Relaxed structures: Al3B5As8

Hydrostatic pressure was applied to Al3B5As8. The atoms and the lattice relaxed at each pressure.

Al3B5As8 (Pm), unstable to distortion according to a learned potential, relaxed in r2SCAN+rVV10 (VASP):
{"group": "Pm", "cell": {"a": 8.338, "b": 3.471, "c": 9.326, "beta": 92.51}, "sites": [["Al", "1a", 0.0224, 0, 0.9184], ["Al", "1a", 0.8489, 0, 0.211], ["Al", "1b", 0.0791, 0.5, 0.456], ["As", "1a", 0.1415, 0, 0.2826], ["As", "1a", 0.4483, 0, 0.1593], ["As", "1a", 0.6108, 0, 0.8004], ["As", "1a", 0.8685, 0, 0.6808], ["As", "1b", 0.232, 0.5, 0.9019], ["As", "1b", 0.3063, 0.5, 0.6429], ["As", "1b", 0.6377, 0.5, 0.4381], ["As", "1b", 0.838, 0.5, 0.0252], ["B", "1a", 0.4341, 0, 0.6521], ["B", "1a", 0.6235, 0, 0.3151], ["B", "1b", 0.4444, 0.5, 0.032], ["B", "1b", 0.6114, 0.5, 0.9264], ["B", "1b", 0.8532, 0.5, 0.5578]]}

Al3B5As8 (Pm), unstable to distortion according to a learned potential, relaxed in LDA (SIESTA):
{"group": "Pm", "cell": {"a": 8.369, "b": 3.456, "c": 9.127, "beta": 92.58}, "sites": [["Al", "1a", 0.0247, 0, 0.9334], ["Al", "1a", 0.8434, 0, 0.2212], ["Al", "1b", 0.0784, 0.5, 0.4466], ["As", "1a", 0.1424, 0, 0.2683], ["As", "1a", 0.4464, 0, 0.16], ["As", "1a", 0.6128, 0, 0.7968], ["As", "1a", 0.8775, 0, 0.6838], ["As", "1b", 0.2318, 0.5, 0.9016], ["As", "1b", 0.3063, 0.5, 0.6367], ["As", "1b", 0.6348, 0.5, 0.4463], ["As", "1b", 0.834, 0.5, 0.0298], ["B", "1a", 0.4385, 0, 0.6414], ["B", "1a", 0.6169, 0, 0.3212], ["B", "1b", 0.4439, 0.5, 0.0308], ["B", "1b", 0.6112, 0.5, 0.9246], ["B", "1b", 0.8569, 0.5, 0.5574]]}

Al3B5As8 (Pm), at 2 GPa, relaxed in rev-vdW-DF2 (VASP):
{"group": "Pm", "cell": {"a": 8.402, "b": 3.464, "c": 9.074, "beta": 92.63}, "sites": [["Al", "1a", 0.0263, 0, 0.939], ["Al", "1a", 0.8415, 0, 0.2263], ["Al", "1b", 0.0776, 0.5, 0.4423], ["As", "1a", 0.144, 0, 0.263], ["As", "1a", 0.4475, 0, 0.1596], ["As", "1a", 0.6139, 0, 0.7951], ["As", "1a", 0.8803, 0, 0.6841], ["As", "1b", 0.2326, 0.5, 0.9008], ["As", "1b", 0.3047, 0.5, 0.6347], ["As", "1b", 0.6329, 0.5, 0.4492], ["As", "1b", 0.8329, 0.5, 0.0322], ["B", "1a", 0.4362, 0, 0.6419], ["B", "1a", 0.6151, 0, 0.323], ["B", "1b", 0.4456, 0.5, 0.0291], ["B", "1b", 0.6111, 0.5, 0.924], ["B", "1b", 0.8581, 0.5, 0.5556]]}

Al3B5As8 (Pm), at 2 GPa, relaxed in LDA (SIESTA):
{"group": "Pm", "cell": {"a": 8.349, "b": 3.432, "c": 8.936, "beta": 92.74}, "sites": [["Al", "1a", 0.0271, 0, 0.945], ["Al", "1a", 0.8404, 0, 0.2307], ["Al", "1b", 0.0781, 0.5, 0.4395], ["As", "1a", 0.1444, 0, 0.2587], ["As", "1a", 0.4456, 0, 0.1596], ["As", "1a", 0.6149, 0, 0.794], ["As", "1a", 0.8832, 0, 0.6857], ["As", "1b", 0.2312, 0.5, 0.8996], ["As", "1b", 0.3055, 0.5, 0.6323], ["As", "1b", 0.6319, 0.5, 0.4517], ["As", "1b", 0.8319, 0.5, 0.0347], ["B", "1a", 0.44, 0, 0.6352], ["B", "1a", 0.6118, 0, 0.325], ["B", "1b", 0.4433, 0.5, 0.0289], ["B", "1b", 0.6117, 0.5, 0.9235], ["B", "1b", 0.8589, 0.5, 0.5559]]}

Al3B5As8 (Pm), at 4 GPa, relaxed in rev-vdW-DF2 (VASP):
{"group": "Pm", "cell": {"a": 8.376, "b": 3.442, "c": 8.908, "beta": 92.79}, "sites": [["Al", "1a", 0.0281, 0, 0.9485], ["Al", "1a", 0.8397, 0, 0.2353], ["Al", "1b", 0.0774, 0.5, 0.4364], ["As", "1a", 0.1469, 0, 0.2558], ["As", "1a", 0.4462, 0, 0.159], ["As", "1a", 0.6158, 0, 0.7929], ["As", "1a", 0.885, 0, 0.6852], ["As", "1b", 0.2317, 0.5, 0.8985], ["As", "1b", 0.304, 0.5, 0.6308], ["As", "1b", 0.6303, 0.5, 0.4534], ["As", "1b", 0.8314, 0.5, 0.0367], ["B", "1a", 0.4373, 0, 0.6371], ["B", "1a", 0.6107, 0, 0.3259], ["B", "1b", 0.4446, 0.5, 0.0272], ["B", "1b", 0.6116, 0.5, 0.9234], ["B", "1b", 0.8593, 0.5, 0.5538]]}

Al3B5As8 (Pm), at 4 GPa, relaxed in LDA (SIESTA):
{"group": "Pm", "cell": {"a": 8.319, "b": 3.411, "c": 8.806, "beta": 92.84}, "sites": [["Al", "1a", 0.0279, 0, 0.9509], ["Al", "1a", 0.8399, 0, 0.2388], ["Al", "1b", 0.0782, 0.5, 0.4353], ["As", "1a", 0.1472, 0, 0.254], ["As", "1a", 0.4447, 0, 0.1588], ["As", "1a", 0.6164, 0, 0.7926], ["As", "1a", 0.8865, 0, 0.6859], ["As", "1b", 0.2303, 0.5, 0.898], ["As", "1b", 0.3048, 0.5, 0.6298], ["As", "1b", 0.6292, 0.5, 0.4549], ["As", "1b", 0.831, 0.5, 0.0387], ["B", "1a", 0.4411, 0, 0.6312], ["B", "1a", 0.6085, 0, 0.3269], ["B", "1b", 0.4426, 0.5, 0.0274], ["B", "1b", 0.6123, 0.5, 0.9233], ["B", "1b", 0.8593, 0.5, 0.5536]]}

Al3B5As8 (Pm), at 6 GPa, relaxed in rev-vdW-DF2 (VASP):
{"group": "Pm", "cell": {"a": 8.346, "b": 3.421, "c": 8.795, "beta": 92.86}, "sites": [["Al", "1a", 0.0284, 0, 0.9529], ["Al", "1a", 0.8395, 0, 0.2425], ["Al", "1b", 0.0777, 0.5, 0.4332], ["As", "1a", 0.1496, 0, 0.2522], ["As", "1a", 0.4453, 0, 0.1583], ["As", "1a", 0.617, 0, 0.7917], ["As", "1a", 0.8878, 0, 0.6851], ["As", "1b", 0.2308, 0.5, 0.8971], ["As", "1b", 0.3033, 0.5, 0.6287], ["As", "1b", 0.6282, 0.5, 0.4558], ["As", "1b", 0.8307, 0.5, 0.0403], ["B", "1a", 0.438, 0, 0.6339], ["B", "1a", 0.6079, 0, 0.3274], ["B", "1b", 0.4439, 0.5, 0.0259], ["B", "1b", 0.6122, 0.5, 0.9232], ["B", "1b", 0.8596, 0.5, 0.5517]]}

Al3B5As8 (Pm), at 6 GPa, relaxed in r2SCAN+rVV10 (VASP):
{"group": "Pm", "cell": {"a": 8.292, "b": 3.409, "c": 8.797, "beta": 92.79}, "sites": [["Al", "1a", 0.0283, 0, 0.9496], ["Al", "1a", 0.8406, 0, 0.2352], ["Al", "1b", 0.0791, 0.5, 0.4364], ["As", "1a", 0.1476, 0, 0.2559], ["As", "1a", 0.4455, 0, 0.1591], ["As", "1a", 0.616, 0, 0.7925], ["As", "1a", 0.8839, 0, 0.6861], ["As", "1b", 0.2308, 0.5, 0.8975], ["As", "1b", 0.3041, 0.5, 0.6315], ["As", "1b", 0.631, 0.5, 0.4524], ["As", "1b", 0.8312, 0.5, 0.0377], ["B", "1a", 0.4378, 0, 0.6357], ["B", "1a", 0.6101, 0, 0.3255], ["B", "1b", 0.4427, 0.5, 0.0276], ["B", "1b", 0.6119, 0.5, 0.9232], ["B", "1b", 0.8595, 0.5, 0.5541]]}

Al3B5As8 (Pm), at 6 GPa, relaxed in LDA (SIESTA):
{"group": "Pm", "cell": {"a": 8.288, "b": 3.39, "c": 8.702, "beta": 92.89}, "sites": [["Al", "1a", 0.0277, 0, 0.9544], ["Al", "1a", 0.8402, 0, 0.2462], ["Al", "1b", 0.0787, 0.5, 0.4326], ["As", "1a", 0.1496, 0, 0.2511], ["As", "1a", 0.4439, 0, 0.1581], ["As", "1a", 0.6177, 0, 0.7916], ["As", "1a", 0.8889, 0, 0.6855], ["As", "1b", 0.2293, 0.5, 0.8967], ["As", "1b", 0.3043, 0.5, 0.628], ["As", "1b", 0.6269, 0.5, 0.4571], ["As", "1b", 0.8304, 0.5, 0.0423], ["B", "1a", 0.4422, 0, 0.6279], ["B", "1a", 0.606, 0, 0.328], ["B", "1b", 0.4418, 0.5, 0.026], ["B", "1b", 0.6129, 0.5, 0.9233], ["B", "1b", 0.8594, 0.5, 0.5512]]}
